Computed properties of HfZrCSi (Pmn21)

HfZrCSi was built from HfTiCSi (Pmn21; itself made from TiSi by substitution) by replacing Ti by Zr.

The geometry is from PBEsol (our DFT code, 420 eV cutoff) under symmetry constraints. Single-point runs followed with the hybrid HSE06 (our DFT code). Values from the machine-learned potential PET-MAD-S 1.6 follow a separate relaxation.

Computing times, on virtual CPUs of a shared Intel Xeon server
Method | k-points | One run
PBEsol (our DFT code) | 13×6×8 | 3.4 min on 1 CPU
v2-sregTM (VASP) | 13×6×8 | not given
r2SCAN (VASP) | 13×6×8 | not given
HSE06 (our DFT code) | 11×5×7 | 2.8 min on 6 CPUs
HSE12s (our DFT code) | 11×5×7 | 2.7 min on 6 CPUs
PET-MAD-S 1.6 | n/a | under 1 s on 1 CPU
One run is the wall time to compute the 8-atom cell from scratch, at fixed geometry with those k-points, plus any analysis of its bands, orbitals and charges, which differs between methods.

The formation energy's elemental references include diamond-cubic C. HSE06 tends to make a metal's bands too wide and its moments too large, so a GGA is often nearer to measurement. The density of states is a broadened average over interpolated bands, and can be 20% or more from the value at the Fermi level itself.

The crystal is orthorhombic (Pmn21). Its primitive cell in JSON:
{"lattice_angstrom": [[3.2223, 0.0, 0.0], [0.0, 7.1075, 0.0], [0.0, 0.0, 5.4196]], "species": ["C", "C", "Si", "Si", "Zr", "Zr", "Hf", "Hf"], "fractional": [[0.0, 0.1785, 0.7816], [0.5, 0.8215, 0.2816], [0.5, 0.3053, 0.1667], [0.0, 0.6947, 0.6667], [0.0, 0.03, 0.3782], [0.5, 0.97, 0.8782], [0.5, 0.3824, 0.6735], [0.0, 0.6176, 0.1735]]}

Property | PBEsol | HSE06 | PET-MAD-S 1.6
Formation energy (eV/atom) | −0.534 | n/a | −0.594
Volume per atom (Å³) | 15.51 | n/a | 16.58
Bulk modulus (GPa) | 73 | n/a | 116
Density of states at E_F (states/eV per atom) | 0.47 | 0.35 | n/a
Shear modulus (GPa) | 47 | n/a | 76

It has no band gap in PBEsol, and the states at the Fermi level are mainly Hf d and Zr d. It has none in HSE06 or HSE12s either.

At 0 K, PBEsol finds an imaginary vibration in a supercell of 128 atoms, which may only come from too few k-points.